Relaxed structures: Ga4NPAs2

In Ga4NPAs2, one N atom in 4 was replaced by C, O or Si. All runs used one cell of 32 atoms, in which the atoms and the lattice relaxed.

Ga4NPAs2 (I-4), relaxed in PBEsol (VASP):
{"group": "I-4", "cell": {"a": 5.337, "c": 10.445}, "sites": [["As", "2a", 0, 0, 0], ["As", "2d", 0, 0.5, 0.75], ["Ga", "8g", 0.2058, 0.2182, 0.3858], ["N", "2b", 0, 0, 0.5], ["P", "2c", 0, 0.5, 0.25]]}

C substituting for N in Ga4NPAs2 (I-4), 1 in 4, relaxed in PBEsol (VASP):
{"group": "I-4", "cell": {"a": 7.517, "c": 21.132}, "sites": [["As", "4e", 0, 0, 0.2519], ["As", "4f", 0, 0.5, 0.0016], ["As", "8g", 0.2476, 0.2502, 0.1252], ["C", "2b", 0, 0, 0.5], ["Ga", "8g", 0.0059, 0.7111, 0.6923], ["Ga", "8g", 0.0062, 0.2137, 0.9436], ["Ga", "8g", 0.0063, 0.7147, 0.1941], ["Ga", "8g", 0.0072, 0.2094, 0.4427], ["N", "2a", 0, 0, 0], ["N", "2c", 0, 0.5, 0.25], ["N", "2d", 0, 0.5, 0.75], ["P", "8g", 0.248, 0.7504, 0.1255]]}

O substituting for N in Ga4NPAs2 (I-4), 1 in 4, spin-polarized, relaxed in PBEsol (VASP):
{"group": "I-4", "cell": {"a": 7.579, "c": 20.921}, "sites": [["As", "4e", 0, 0, 0.2502], ["As", "4f", 0, 0.5, 0.5014], ["As", "8g", 0.2485, 0.7499, 0.8745], ["Ga", "8g", 0.006, 0.7123, 0.1935], ["Ga", "8g", 0.0061, 0.2107, 0.9428], ["Ga", "8g", 0.0062, 0.2212, 0.4412], ["Ga", "8g", 0.0067, 0.7123, 0.6934], ["N", "2a", 0, 0, 0], ["N", "2c", 0, 0.5, 0.25], ["N", "2d", 0, 0.5, 0.75], ["O", "2b", 0, 0, 0.5], ["P", "8g", 0.2484, 0.2493, 0.8745]]}

Si substituting for N in Ga4NPAs2 (I-4), 1 in 4, relaxed in PBEsol (VASP):
{"group": "I-4", "cell": {"a": 7.589, "c": 21.511}, "sites": [["As", "4e", 0, 0, 0.2578], ["As", "4f", 0, 0.5, 0.0011], ["As", "8g", 0.2411, 0.7575, 0.8717], ["Ga", "8g", 0.0048, 0.7223, 0.1983], ["Ga", "8g", 0.0057, 0.2111, 0.9438], ["Ga", "8g", 0.0064, 0.7078, 0.6916], ["Ga", "8g", 0.0087, 0.2391, 0.431], ["N", "2a", 0, 0, 0], ["N", "2c", 0, 0.5, 0.25], ["N", "2d", 0, 0.5, 0.75], ["P", "8g", 0.239, 0.2405, 0.8711], ["Si", "2b", 0, 0, 0.5]]}
